Relaxed structures: Ti4CN3

Hydrostatic pressure was applied to Ti4CN3. The atoms and the lattice relaxed at each pressure.

Ti4CN3 (Pmmm), relaxed in PBEsol:
{"group": "Pmmm", "cell": {"a": 2.987, "b": 4.223, "c": 11.959}, "sites": [["C", "2s", 0.5, 0, 0.3732], ["N", "1e", 0, 0.5, 0], ["N", "1g", 0, 0.5, 0.5], ["N", "2r", 0, 0.5, 0.2486], ["N", "2s", 0.5, 0, 0.1235], ["Ti", "1a", 0, 0, 0], ["Ti", "1c", 0, 0, 0.5], ["Ti", "2q", 0, 0, 0.2501], ["Ti", "2t", 0.5, 0.5, 0.1237], ["Ti", "2t", 0.5, 0.5, 0.3752]]}

Ti4CN3 (Pmmm), at 3 GPa, relaxed in PBEsol:
{"group": "Pmmm", "cell": {"a": 2.977, "b": 4.209, "c": 11.919}, "sites": [["C", "2s", 0.5, 0, 0.3733], ["N", "1e", 0, 0.5, 0], ["N", "1g", 0, 0.5, 0.5], ["N", "2r", 0, 0.5, 0.2486], ["N", "2s", 0.5, 0, 0.1235], ["Ti", "1a", 0, 0, 0], ["Ti", "1c", 0, 0, 0.5], ["Ti", "2q", 0, 0, 0.2501], ["Ti", "2t", 0.5, 0.5, 0.1237], ["Ti", "2t", 0.5, 0.5, 0.3751]]}

Ti4CN3 (Pmmm), at 6 GPa, relaxed in PBEsol:
{"group": "Pmmm", "cell": {"a": 2.968, "b": 4.196, "c": 11.881}, "sites": [["C", "2s", 0.5, 0, 0.3733], ["N", "1e", 0, 0.5, 0], ["N", "1g", 0, 0.5, 0.5], ["N", "2r", 0, 0.5, 0.2486], ["N", "2s", 0.5, 0, 0.1236], ["Ti", "1a", 0, 0, 0], ["Ti", "1c", 0, 0, 0.5], ["Ti", "2q", 0, 0, 0.25], ["Ti", "2t", 0.5, 0.5, 0.1237], ["Ti", "2t", 0.5, 0.5, 0.3751]]}

Ti4CN3 (Pmmm), at 9 GPa, relaxed in PBEsol:
{"group": "Pmmm", "cell": {"a": 2.958, "b": 4.183, "c": 11.844}, "sites": [["C", "2s", 0.5, 0, 0.3733], ["N", "1e", 0, 0.5, 0], ["N", "1g", 0, 0.5, 0.5], ["N", "2r", 0, 0.5, 0.2487], ["N", "2s", 0.5, 0, 0.1236], ["Ti", "1a", 0, 0, 0], ["Ti", "1c", 0, 0, 0.5], ["Ti", "2q", 0, 0, 0.25], ["Ti", "2t", 0.5, 0.5, 0.1237], ["Ti", "2t", 0.5, 0.5, 0.3751]]}

Ti4CN3 (Pmmm), at 12 GPa, relaxed in PBEsol:
{"group": "Pmmm", "cell": {"a": 2.95, "b": 4.17, "c": 11.809}, "sites": [["C", "2s", 0.5, 0, 0.3733], ["N", "1e", 0, 0.5, 0], ["N", "1g", 0, 0.5, 0.5], ["N", "2r", 0, 0.5, 0.2487], ["N", "2s", 0.5, 0, 0.1236], ["Ti", "1a", 0, 0, 0], ["Ti", "1c", 0, 0, 0.5], ["Ti", "2q", 0, 0, 0.2499], ["Ti", "2t", 0.5, 0.5, 0.1238], ["Ti", "2t", 0.5, 0.5, 0.3751]]}
